Relaxed structures: KNbO3

In KNbO3, every K atom was replaced by Rb or Cs. Each began in the structure of KNbO3, and the atoms and the lattice relaxed within its symmetry.

KNbO3 (R3m), relaxed in vdW-DF2 (VASP):
{"group": "R3m", "cell": {"a": 5.803, "c": 7.142}, "sites": [["K", "3a", 0, 0, 0.9991], ["Nb", "3a", 0, 0, 0.487], ["O", "9b", 0.0033, 0.5017, 0.018]]}

RbNbO3 (R3m), unstable to distortion according to a learned potential, relaxed in PBEsol (VASP):
{"group": "R3m", "cell": {"a": 5.739, "c": 7.053}, "sites": [["Nb", "3a", 0, 0, 0.4862], ["O", "9b", 0.0053, 0.5027, 0.0173], ["Rb", "3a", 0, 0, 0.0021]]}

RbNbO3 (R3m), unstable to distortion according to a learned potential, relaxed in vdW-DF2 (VASP):
{"group": "R3m", "cell": {"a": 5.919, "c": 7.299}, "sites": [["Nb", "3a", 0, 0, 0.4812], ["O", "9b", 0.0094, 0.5047, 0.0198], ["Rb", "3a", 0, 0, 0.9995]]}

RbNbO3 (R3m), unstable to distortion according to a learned potential, relaxed in LDA (GPAW):
{"group": "R3m", "cell": {"a": 5.671, "c": 6.974}, "sites": [["Nb", "3a", 0, 0, 0.485], ["O", "9b", 0.0056, 0.5028, 0.0179], ["Rb", "3a", 0, 0, 0.0015]]}

CsNbO3 (R3m), unstable to distortion according to a learned potential, relaxed in PBEsol (VASP):
{"group": "R3m", "cell": {"a": 5.926, "c": 7.301}, "sites": [["Cs", "3a", 0, 0, 0.9996], ["Nb", "3a", 0, 0, 0.4778], ["O", "9b", 0.016, 0.508, 0.0209]]}

CsNbO3 (R3m), unstable to distortion according to a learned potential, relaxed in vdW-DF2 (VASP):
{"group": "R3m", "cell": {"a": 6.171, "c": 7.637}, "sites": [["Cs", "3a", 0, 0, 0.9962], ["Nb", "3a", 0, 0, 0.4718], ["O", "9b", 0.0225, 0.5112, 0.0241]]}

CsNbO3 (R3m), unstable to distortion according to a learned potential, relaxed in LDA (GPAW):
{"group": "R3m", "cell": {"a": 5.854, "c": 7.209}, "sites": [["Cs", "3a", 0, 0, 0.9992], ["Nb", "3a", 0, 0, 0.4777], ["O", "9b", 0.0167, 0.5084, 0.0211]]}

RbNbO3 (R3m), held on the lattice of KNbO3, relaxed in PBEsol (VASP):
{"group": "R3m", "cell": {"a": 5.656, "c": 6.945}, "sites": [["Nb", "3a", 0, 0, 0.4912], ["O", "9b", 0.0018, 0.5009, 0.015], ["Rb", "3a", 0, 0, 0.004]]}

RbNbO3 (R3m), held on the lattice of KNbO3, relaxed in vdW-DF2 (VASP):
{"group": "R3m", "cell": {"a": 5.802, "c": 7.142}, "sites": [["Nb", "3a", 0, 0, 0.4872], ["O", "9b", 0.0045, 0.5022, 0.0168], ["Rb", "3a", 0, 0, 0.0024]]}

RbNbO3 (R3m), held on the lattice of KNbO3, relaxed in LDA (GPAW):
{"group": "R3m", "cell": {"a": 5.586, "c": 6.865}, "sites": [["Nb", "3a", 0, 0, 0.4892], ["O", "9b", 0.0018, 0.5009, 0.0159], ["Rb", "3a", 0, 0, 0.0034]]}
